Magnetic moments of YCr3Co4O12 (Im-3)

The starting structure is that of YFe4Cu3O12 (Im-3), with Cu replaced by Cr, and Fe replaced by Co.

VASP relaxed the atoms and the lattice in PBE+U, with PBE PAW potentials (O, Cr_pv, Co, Y_sv), a 520 eV cutoff, Gaussian smearing of 0.05 eV, U = 3.7 eV on Cr d, U = 3.32 eV on Co d and 5×5×5 k-points along the computed cell's own vectors. r2SCAN was run once at that geometry, with no U, from the same starting spins. Its potential for Cr has the 3p shell in the core. The spins are collinear and spin–orbit coupling is left out, so no moment has an orbital part. An atom's moment is the part within a sphere round it, so the atoms' moments needn't add up to the cell's. In a test, such moments on V to Ni lay typically 0.2 to 0.4 μB from measured ordered moments. In a test, a search of spin orders like the one below ended with antiparallel spins for three in four known antiferromagnets, and with parallel ones for seven in eight ferromagnets.

Computing times, on virtual CPUs of a shared Intel Xeon server
Method | k-points | Work | Runs | Total CPU time
PBE+U (VASP) | 5×5×5 | 1 cell of 20 atoms, relaxed | 9 | 20 h
r2SCAN (VASP) | 5×5×5 | 1 cell of 20 atoms, fixed geometry | 1 | 44 min
A total includes any relaxation, mostly from another method's geometry, and further runs for band edges, spin states, other properties or references, whose cells and meshes can differ.

A machine-learned potential finds that the relaxed structure, once disturbed, distorts and gains about 52 meV per atom or more. The PBE+U formation energy is against the pure elements, each relaxed by the same method but with no U on Cr or Co. It includes the fitted corrections of Wang et al. (2021) that the Materials Project uses: −0.687 eV for each O, −1.999 eV for each Cr and −1.638 eV for each Co. In a test on known compounds, such values lay typically 0.05 eV per atom from measured enthalpies, and over 0.18 in one case of ten. It doesn't show whether the crystal is stable against other compounds.

The crystal is cubic, Im-3 (No. 204), with a = 7.240 Å. These and the sites are of the conventional cell, and the computed one has 20 atoms.

Element | Site | Position | Spin moment in PBE+U (μB) | Spin moment in r2SCAN (μB)
O | 24g | 0, 0.1850, 0.3022 | −0.04 | −0.04
Cr | 6b | 0, 0, 1/2 | 3.00 | 2.97
Co | 8c | 1/4, 1/4, 1/4 | 0.05 | 0.08
Y | 2a | 0, 0, 0 | 0.02 | 0.02

Net spin moment of the 20-atom cell: PBE+U gives 9.00 μB, r2SCAN gives 9.00 μB
Formation energy: PBE+U gives −1.850 eV/atom
Volume: PBE+U gives 9.49 Å³ per atom

In PBE+U the state given has parallel spins, and a gap at the computed k-points. Its spins started with sizes of 4 μB on Cr and 0.6 μB on Co. The crystal was first relaxed from a start with parallel spins, and one other pattern of signs was then tried at that geometry. The first state is the one given. The other had antiparallel spins that don't cancel, with a net moment of 3.00 μB for this cell, and lay 25 meV per atom of Cr above it. An order that wasn't tried may lie lower. The same was done from high starting moments on Co, which ended 23 meV per atom higher, with up to 2.1 μB on Co. The relaxation kept the symmetry of the atoms and their starting spins. Any distortions of under 0.02 Å were then averaged out.